Relaxed structures: ThVB4

In ThVB4, every V atom was replaced by Ti or Mo. Each began in the structure of ThVB4, and the atoms and the lattice relaxed within its symmetry.

ThVB4 (Cmmm), relaxed in r2SCAN:
{"group": "Cmmm", "cell": {"a": 7.462, "b": 9.594, "c": 3.672}, "sites": [["B", "4h", 0.1343, 0.5, 0.5], ["B", "4j", 0, 0.0892, 0.5], ["B", "8q", 0.2209, 0.1542, 0.5], ["Th", "4i", 0, 0.3019, 0], ["V", "4g", 0.1612, 0, 0]]}

ThVB4 (Cmmm), relaxed in PBEsol:
{"group": "Cmmm", "cell": {"a": 7.426, "b": 9.55, "c": 3.621}, "sites": [["B", "4h", 0.133, 0.5, 0.5], ["B", "4j", 0, 0.0893, 0.5], ["B", "8q", 0.2215, 0.1543, 0.5], ["Th", "4i", 0, 0.3021, 0], ["V", "4g", 0.1623, 0, 0]]}

ThTiB4 (Cmmm), relaxed in PBEsol:
{"group": "Cmmm", "cell": {"a": 7.547, "b": 9.668, "c": 3.671}, "sites": [["B", "4h", 0.1278, 0.5, 0.5], ["B", "4j", 0, 0.09, 0.5], ["B", "8q", 0.222, 0.1561, 0.5], ["Th", "4i", 0, 0.3023, 0], ["Ti", "4g", 0.1699, 0, 0]]}

ThMoB4 (Cmmm), relaxed in r2SCAN:
{"group": "Cmmm", "cell": {"a": 7.491, "b": 9.624, "c": 3.787}, "sites": [["B", "4h", 0.1293, 0.5, 0.5], ["B", "4j", 0, 0.0898, 0.5], ["B", "8q", 0.2208, 0.1558, 0.5], ["Mo", "4g", 0.1706, 0, 0], ["Th", "4i", 0, 0.3017, 0]]}

ThMoB4 (Cmmm), relaxed in PBEsol:
{"group": "Cmmm", "cell": {"a": 7.456, "b": 9.574, "c": 3.737}, "sites": [["B", "4h", 0.1282, 0.5, 0.5], ["B", "4j", 0, 0.0901, 0.5], ["B", "8q", 0.2216, 0.156, 0.5], ["Mo", "4g", 0.1714, 0, 0], ["Th", "4i", 0, 0.3019, 0]]}

ThTiB4 (Cmmm), held on the lattice of ThVB4, relaxed in r2SCAN:
{"group": "Cmmm", "cell": {"a": 7.462, "b": 9.594, "c": 3.672}, "sites": [["B", "4h", 0.1272, 0.5, 0.5], ["B", "4j", 0, 0.0901, 0.5], ["B", "8q", 0.2219, 0.1561, 0.5], ["Th", "4i", 0, 0.3022, 0], ["Ti", "4g", 0.1702, 0, 0]]}

ThTiB4 (Cmmm), held on the lattice of ThVB4, relaxed in PBEsol:
{"group": "Cmmm", "cell": {"a": 7.426, "b": 9.551, "c": 3.621}, "sites": [["B", "4h", 0.1269, 0.5, 0.5], ["B", "4j", 0, 0.0901, 0.5], ["B", "8q", 0.2225, 0.1561, 0.5], ["Th", "4i", 0, 0.302, 0], ["Ti", "4g", 0.1705, 0, 0]]}
